Hexagonal Cd3Ag3Al2 from first principles

This crystal was modelled from Au3Ag3Al2 (P-62m) by replacing Au by Cd.

Our DFT code relaxed the cell in r2SCAN, with our DFT code's soft PAW datasets, plane waves to 500 eV, Gaussian smearing of 0.1 eV. That geometry also served for the hybrid HSE06 (our DFT code). A copy was also relaxed with PBEsol (our DFT code) and the machine-learned potential PET-OMAD-S.

Computing times, on virtual CPUs of a shared Intel Xeon server
Method | k-points | One run
r2SCAN (our DFT code) | 7×7×14 | 3.1 min on 1 CPU
PBEsol (our DFT code) | 7×7×14 | 2.1 min on 1 CPU
LAK (VASP) | 7×7×14 | not given
HSE06 (our DFT code) | 6×6×11 | 1.7 min on 8 CPUs
PET-OMAD-S | n/a | under 1 s on 1 CPU
One run is the wall time to compute the 8-atom cell from scratch, at fixed geometry with those k-points, plus any analysis of its bands, orbitals and charges, which differs between methods.

HSE06 tends to make a metal's bands too wide and its moments too large, so a GGA is often nearer to measurement. The density of states is a broadened average over interpolated bands, and can be 20% or more from the value at the Fermi level itself.

Property | r2SCAN | HSE06 | PBEsol | PET-OMAD-S
Formation energy (eV/atom) | 0.090 | n/a | 0.057 | 0.049
Volume per atom (Å³) | 19.51 | n/a | 19.05 | 19.04
Bulk modulus (GPa) | n/a | n/a | 78 | 74
Density of states at E_F (states/eV per atom) | 0.27 | 0.21 | 0.28 | n/a
Highest phonon at Γ (cm⁻¹) | n/a | n/a | 259 | 264

It has no band gap in r2SCAN. It has none in HSE06 either.

At 0 K, PBEsol finds an imaginary vibration in a supercell of 128 atoms, which may only come from too few k-points. In r2SCAN it is unstable against its elements.

Hexagonal, P-62m (No. 189), with a = 7.894 Å, c = 2.891 Å
Al 2c (1/3, 2/3, 0)
Ag 3f (0, 0.3277, 0)
Cd 3g (0, 0.6841, 1/2)